Relaxed structures from a DFT study of Sn on Bi's site in SrBi2Ta2O9 (Cmc21)

They can include metastable forms and reference structures, such as a clean host or a free molecule. Learned potentials proposed many of the starting structures, and made any amorphous part.

A periodic cell (Bi15O72SnSr8Ta16, net moment 1 μB), relaxed in DD-RSH-CAM:
112
Lattice="0 0 -11.1166 0 11.1055 -5.5583 12.5713 -2.7764 0" pbc="T T T"
O 1.663 8.335 -15.457
O 10.528 8.361 -15.506
O 6.197 8.549 -15.124
O 3.886 7.328 -14.157
O 8.684 4.53 -14.147
O 0.008 6.691 -14.086
Ta 10.514 4.172 -14.022
Ta 2.06 6.941 -14.017
Sr 0.005 9.733 -14.023
Bi 4.999 3.918 -13.352
Bi 7.516 6.737 -13.405
Bi 5.003 9.522 -13.409
O 10.508 2.723 -12.735
O 2.106 5.49 -12.72
O 10.897 5.512 -12.669
O 1.676 8.288 -12.67
O 10.497 8.28 -12.737
O 6.208 8.143 -12.35
O 6.156 2.518 -12.26
O 6.342 5.346 -12.333
O 8.684 1.003 -11.381
O 8.68 6.561 -11.36
O 3.892 9.328 -11.366
O 3.89 3.687 -11.296
O 0.006 4.399 -11.341
Ta 10.513 6.931 -11.25
O 0.007 9.956 -11.35
Sr 12.561 -1.42 -11.245
Ta 10.511 1.372 -11.247
Ta 2.053 4.135 -11.234
Sr 0 6.92 -11.241
Ta 2.061 9.705 -11.248
Bi 7.509 -1.146 -10.64
Bi 7.577 4.405 -10.595
Bi 5.025 7.16 -10.623
Sn 5.091 1.739 -10.528
O 10.508 2.807 -9.953
O 10.52 8.363 -9.952
O 2.001 0.003 -9.943
O 10.906 0.022 -9.896
O 1.627 2.79 -9.895
O 2.066 5.569 -9.943
O 10.91 5.579 -9.899
O 1.674 8.348 -9.898
O 6.313 0.27 -9.617
O 6.217 8.537 -9.568
O 6.262 3.043 -9.496
O 6.365 5.779 -9.55
O 3.898 1.743 -8.751
O 8.677 -0.995 -8.593
O 8.695 4.563 -8.591
O 0 6.693 -8.564
O 3.888 7.307 -8.593
Ta 10.498 -1.375 -8.469
O 0.009 1.154 -8.523
Ta 2.058 1.39 -8.492
Sr 0.002 4.168 -8.452
Ta 10.522 4.175 -8.466
Ta 2.06 6.946 -8.467
Sr 0 9.73 -8.464
Bi 7.522 1.218 -7.851
Bi 5.06 4.024 -7.84
Bi 7.554 6.775 -7.837
Bi 5.014 9.52 -7.847
O 2.103 -0.045 -7.181
O 10.513 2.728 -7.178
O 2.06 5.507 -7.167
O 10.501 8.279 -7.177
O 10.891 -0.04 -7.112
O 1.732 2.732 -7.125
O 10.904 5.509 -7.111
O 1.662 8.284 -7.118
O 6.34 -0.18 -6.81
O 6.209 2.607 -6.772
O 6.366 5.379 -6.79
O 6.21 8.139 -6.789
O 8.677 1.023 -5.82
O 3.906 3.809 -5.78
O 0.004 4.375 -5.79
O 8.684 6.55 -5.806
O 12.562 7.156 -5.792
O 3.877 9.304 -5.816
Sr 0.007 1.378 -5.695
Ta 10.51 1.373 -5.692
Ta 2.073 4.148 -5.685
Sr 0.002 6.91 -5.68
Ta 10.515 6.923 -5.687
Ta 2.053 9.69 -5.689
Bi 7.532 -1.165 -5.081
Bi 5.014 1.619 -5.052
Bi 5.013 7.163 -5.065
Bi 7.537 4.38 -5.038
O 2.059 0.027 -4.389
O 10.528 2.81 -4.394
O 2.05 5.576 -4.381
O 10.899 0.024 -4.339
O 1.674 2.792 -4.342
O 10.906 5.572 -4.332
O 6.343 0.205 -4.019
O 6.212 2.972 -3.955
O 6.344 5.76 -4.001
O 8.685 -1.001 -3.05
O 0.001 1.15 -2.994
O 3.884 1.763 -3.036
Ta 10.508 -1.378 -2.911
Ta 2.054 1.39 -2.902
Sr 0.001 4.17 -2.906
Bi 7.522 1.179 -2.28
O 2.056 -0.058 -1.616
O 10.903 -0.041 -1.555
O 1.672 2.738 -1.556
O 6.379 -0.242 -1.274

A periodic cell (Bi15O72SnSr8Ta16, charge -1), relaxed in DD-RSH-CAM:
112
Lattice="0 0 -11.1166 0 11.1055 -5.5583 12.5713 -2.7764 0" pbc="T T T"
O 1.66 8.357 -15.45
O 10.509 8.37 -15.505
O 6.215 8.513 -15.135
O 3.88 7.309 -14.15
O 12.555 3.937 -14.125
O 8.676 4.549 -14.149
Ta 10.506 4.182 -14.024
Ta 2.051 6.961 -14.028
Sr 0.004 9.75 -14.016
Bi 5.038 3.946 -13.387
Bi 7.551 6.724 -13.41
Bi 5.045 9.52 -13.436
O 10.508 2.734 -12.729
O 1.696 2.753 -12.66
O 2.001 5.528 -12.73
O 10.897 5.519 -12.664
O 1.665 8.301 -12.67
O 10.522 8.284 -12.727
O 6.222 8.14 -12.36
O 6.26 2.595 -12.346
O 6.351 5.366 -12.344
O 8.682 1.004 -11.372
O 3.9 3.967 -11.398
O 8.682 6.589 -11.38
O 3.884 9.345 -11.377
O 12.557 1.611 -11.32
O 12.567 7.165 -11.32
Sr 0.014 1.384 -11.223
Ta 10.513 1.381 -11.241
Ta 2.077 4.171 -11.241
Sr 0.002 6.924 -11.234
Ta 10.508 6.928 -11.241
Ta 2.059 9.71 -11.242
Bi 7.569 -1.187 -10.628
Sn 5.046 1.526 -10.639
Bi 7.502 4.315 -10.624
Bi 5.027 7.15 -10.64
O 2.043 0.02 -9.911
O 10.889 0.033 -9.886
O 1.72 2.808 -9.884
O 10.5 2.817 -9.945
O 2.023 5.598 -9.938
O 10.889 5.58 -9.886
O 1.666 8.357 -9.888
O 10.527 8.367 -9.945
O 6.383 0.168 -9.555
O 6.333 5.731 -9.575
O 6.219 8.521 -9.568
O 6.235 2.938 -9.539
O 12.558 -1.604 -8.552
O 8.688 -1.017 -8.58
O 8.674 4.54 -8.581
O 3.88 7.312 -8.601
Ta 10.522 -1.373 -8.457
Ta 2.091 1.41 -8.451
O 12.559 3.932 -8.542
Sr 0.003 4.181 -8.457
Ta 10.503 4.178 -8.46
Ta 2.055 6.961 -8.457
Sr -0.001 9.738 -8.456
O 3.892 1.77 -8.414
Bi 7.533 1.183 -7.897
Bi 5.02 3.902 -7.898
Bi 7.533 6.711 -7.859
Bi 5.047 9.519 -7.848
O 2.024 -0.039 -7.152
O 10.501 2.731 -7.168
O 2.056 5.512 -7.166
O 10.51 8.287 -7.174
O 10.897 -0.031 -7.1
O 1.635 2.751 -7.1
O 10.894 5.52 -7.106
O 1.663 8.298 -7.107
O 6.351 -0.188 -6.804
O 6.238 2.584 -6.791
O 6.348 5.342 -6.796
O 6.207 8.112 -6.794
O 8.683 0.99 -5.792
O 12.564 1.635 -5.761
O 3.875 3.761 -5.807
O 8.682 6.571 -5.822
O 12.569 7.18 -5.774
O 3.878 9.298 -5.814
Sr 0.003 1.368 -5.679
Ta 10.503 1.378 -5.682
Ta 2.056 4.149 -5.684
Sr 12.566 4.152 -5.678
Ta 10.508 6.937 -5.686
Ta 2.067 9.719 -5.677
Bi 7.548 -1.168 -5.079
Bi 5.029 1.597 -5.097
Bi 7.531 4.356 -5.094
Bi 5.027 7.13 -5.085
O 2.055 0.032 -4.375
O 10.494 2.818 -4.386
O 2.055 5.588 -4.384
O 10.912 0.031 -4.327
O 1.662 2.804 -4.325
O 10.891 5.589 -4.332
O 6.346 0.19 -4.015
O 6.235 2.953 -4.034
O 6.355 5.738 -4.02
O 8.695 -1.015 -3.059
O 3.891 1.766 -3.061
O 0.007 1.158 -2.979
Ta 10.518 -1.372 -2.907
Ta 2.069 1.404 -2.898
Sr 0.004 4.188 -2.896
Bi 7.547 1.198 -2.299
O 2.057 -0.043 -1.604
O 10.896 -0.035 -1.548
O 6.421 -0.245 -1.267

A periodic cell (Bi15O72SnSr8Ta16, charge +1), relaxed in HSE06:
112
Lattice="0 0 -11.1166 0 11.1055 -5.5583 12.5713 -2.7764 0" pbc="T T T"
O 10.532 8.36 -15.505
O 1.672 8.318 -15.442
O 6.206 8.532 -15.11
O 8.663 4.524 -14.151
O 3.909 7.319 -14.142
Ta 10.502 4.159 -14.013
O 0.013 6.664 -14.039
Ta 2.079 6.918 -13.997
Sr 0.001 9.721 -14.018
Bi 7.481 6.769 -13.458
Bi 4.965 9.548 -13.455
Bi 4.995 3.921 -13.4
O 10.481 2.69 -12.737
O 2.205 5.436 -12.724
O 10.872 5.498 -12.652
O 10.444 8.257 -12.746
O 1.691 8.262 -12.648
O 6.31 5.365 -12.335
O 6.224 8.194 -12.345
O 6.103 2.472 -12.226
O 8.642 0.992 -11.354
O 0.007 9.962 -11.361
O 0.039 4.398 -11.336
O 8.65 6.557 -11.305
Ta 10.503 6.937 -11.255
O 3.924 9.316 -11.337
Sr 12.541 -1.447 -11.244
Ta 10.458 1.358 -11.247
O 3.89 3.458 -11.214
Ta 2.023 4.101 -11.225
Sr 12.564 4.14 -11.237
Ta 2.08 9.695 -11.247
Bi 7.415 -1.109 -10.741
Bi 5.014 7.158 -10.668
Bi 7.665 4.497 -10.616
Sn 5.165 1.947 -10.477
O 1.972 -0.009 -9.965
O 10.482 2.809 -9.964
O 2.136 5.553 -9.96
O 10.49 8.372 -9.955
O 10.9 0.01 -9.885
O 1.582 2.779 -9.876
O 10.915 5.578 -9.895
O 1.691 8.339 -9.889
O 6.172 0.328 -9.743
O 6.243 8.519 -9.563
O 6.361 5.791 -9.534
O 6.354 3.103 -9.394
O 3.896 1.689 -8.927
O 8.625 -0.999 -8.584
O 8.695 4.6 -8.591
O 0.014 6.667 -8.572
O 3.925 7.288 -8.576
Ta 10.429 -1.376 -8.477
O 0.034 1.137 -8.465
Ta 2.042 1.365 -8.498
Ta 10.525 4.172 -8.468
Ta 2.08 6.926 -8.467
Sr 0.003 9.719 -8.462
Sr 12.56 1.37 -8.436
Bi 7.554 6.854 -7.878
Bi 4.958 9.527 -7.91
Bi 7.511 1.277 -7.842
Bi 5.068 4.133 -7.808
O 2.18 -0.088 -7.206
O 10.495 2.711 -7.191
O 2.097 5.473 -7.178
O 10.432 8.257 -7.178
O 10.857 -0.057 -7.103
O 1.825 2.705 -7.108
O 10.9 5.49 -7.096
O 1.676 8.251 -7.109
O 6.276 -0.129 -6.841
O 6.342 5.468 -6.772
O 6.227 8.206 -6.779
O 6.235 2.67 -6.723
O 8.636 1.06 -5.835
O 0.008 4.348 -5.807
O 8.66 6.519 -5.757
O 12.554 7.14 -5.815
O 3.897 9.316 -5.809
Sr 12.57 -1.395 -5.698
Ta 10.493 1.365 -5.694
O 3.956 3.857 -5.71
Ta 2.095 4.139 -5.673
Sr 0.005 6.888 -5.67
Ta 10.503 6.905 -5.679
Ta 2.052 9.667 -5.684
Bi 7.507 -1.196 -5.152
Bi 4.983 1.625 -5.086
Bi 7.559 4.393 -5.056
Bi 4.985 7.169 -5.101
O 2.067 0.034 -4.406
O 10.525 2.812 -4.401
O 2.045 5.58 -4.382
O 10.869 0.023 -4.333
O 1.681 2.784 -4.336
O 10.912 5.559 -4.316
O 6.312 0.191 -4.064
O 6.29 5.726 -3.983
O 6.232 2.934 -3.891
O 8.643 -0.979 -3.053
O 12.552 -1.638 -2.98
O 3.895 1.753 -3.031
Ta 10.478 -1.388 -2.907
Ta 2.057 1.373 -2.9
Sr 12.562 1.372 -2.91
Bi 7.488 1.171 -2.384
O 2.08 -0.092 -1.637
O 10.882 -0.054 -1.538
O 1.664 2.714 -1.55
O 6.297 -0.208 -1.339

A periodic cell (Bi15O72SnSr8Ta16, charge +1), relaxed in DD-RSH-CAM:
112
Lattice="0 0 -11.1166 0 11.1055 -5.5583 12.5713 -2.7764 0" pbc="T T T"
O 10.573 8.336 -15.496
O 6.163 8.583 -15.117
O 8.691 4.507 -14.172
O 3.886 7.296 -14.163
Ta 10.526 4.154 -14.02
O 0.013 6.677 -14.047
Ta 2.062 6.912 -14.002
Sr 0 9.721 -14.03
Bi 7.478 6.768 -13.399
Bi 4.967 9.555 -13.4
Bi 4.986 3.919 -13.343
O 10.513 2.708 -12.727
O 2.172 5.454 -12.71
O 10.877 5.506 -12.674
O 1.689 8.269 -12.67
O 10.479 8.274 -12.735
O 6.194 8.165 -12.353
O 6.334 5.329 -12.345
O 6.046 2.427 -12.219
O 8.67 0.997 -11.376
O 3.9 9.321 -11.351
O 0.008 9.941 -11.372
Sr 12.54 -1.453 -11.261
Ta 10.48 1.354 -11.255
Sr 12.565 4.131 -11.252
O 0.04 4.379 -11.349
O 8.673 6.558 -11.324
Ta 10.519 6.933 -11.262
Ta 2.061 9.692 -11.251
O 3.88 3.463 -11.221
Ta 2.008 4.097 -11.229
Bi 7.411 -1.089 -10.684
Bi 7.67 4.512 -10.565
Bi 5.015 7.174 -10.615
Sn 5.147 1.977 -10.453
O 1.936 -0.034 -9.952
O 10.52 2.782 -9.953
O 10.908 -0.005 -9.907
O 1.577 2.764 -9.897
O 2.1 5.528 -9.947
O 10.92 5.563 -9.916
O 1.687 8.325 -9.91
O 10.523 8.348 -9.945
O 6.192 0.381 -9.764
O 6.209 8.564 -9.567
O 6.404 5.845 -9.537
O 6.319 3.157 -9.402
O 3.87 1.672 -8.953
O 8.655 -1.019 -8.615
O 8.721 4.579 -8.602
O 0.015 6.68 -8.585
O 3.901 7.273 -8.6
Ta 10.451 -1.381 -8.487
O 0.036 1.152 -8.473
Ta 2.026 1.361 -8.505
Sr 12.561 1.371 -8.453
Ta 10.546 4.167 -8.474
Ta 2.063 6.922 -8.474
Sr 0.003 9.72 -8.477
Bi 4.947 9.522 -7.855
Bi 7.498 1.283 -7.797
Bi 5.067 4.132 -7.756
Bi 7.55 6.858 -7.821
O 2.145 -0.07 -7.194
O 10.537 2.73 -7.178
O 2.063 5.491 -7.167
O 10.469 8.276 -7.168
O 10.86 -0.048 -7.127
O 1.819 2.716 -7.133
O 10.907 5.5 -7.118
O 1.675 8.26 -7.131
O 6.31 -0.159 -6.844
O 6.37 5.442 -6.777
O 6.193 8.177 -6.789
O 6.203 2.645 -6.73
O 8.66 1.082 -5.858
O 0.009 4.325 -5.821
O 8.685 6.529 -5.773
O 12.559 7.123 -5.832
O 3.872 9.329 -5.827
Sr 12.568 -1.403 -5.714
Ta 10.512 1.362 -5.704
O 3.932 3.865 -5.728
Ta 2.074 4.134 -5.681
Sr 0.007 6.879 -5.686
Ta 10.52 6.901 -5.687
Ta 2.029 9.664 -5.688
Bi 7.511 -1.18 -5.09
Bi 4.981 1.647 -5.027
Bi 7.555 4.406 -4.999
Bi 4.984 7.18 -5.047
O 2.033 0.01 -4.394
O 10.874 0.008 -4.357
O 1.679 2.768 -4.358
O 10.566 2.786 -4.39
O 2.006 5.553 -4.371
O 10.92 5.545 -4.338
O 1.668 8.302 -4.348
O 6.353 0.242 -4.059
O 6.329 5.78 -3.982
O 6.196 2.982 -3.878
O 8.667 -0.987 -3.069
O 12.553 -1.624 -2.993
O 3.871 1.74 -3.04
Ta 10.495 -1.391 -2.915
Ta 2.038 1.368 -2.905
Sr 12.564 1.372 -2.925
Bi 7.483 1.166 -2.324
O 2.049 -0.071 -1.624
O 10.89 -0.045 -1.562
O 1.667 2.724 -1.57
O 6.332 -0.255 -1.345
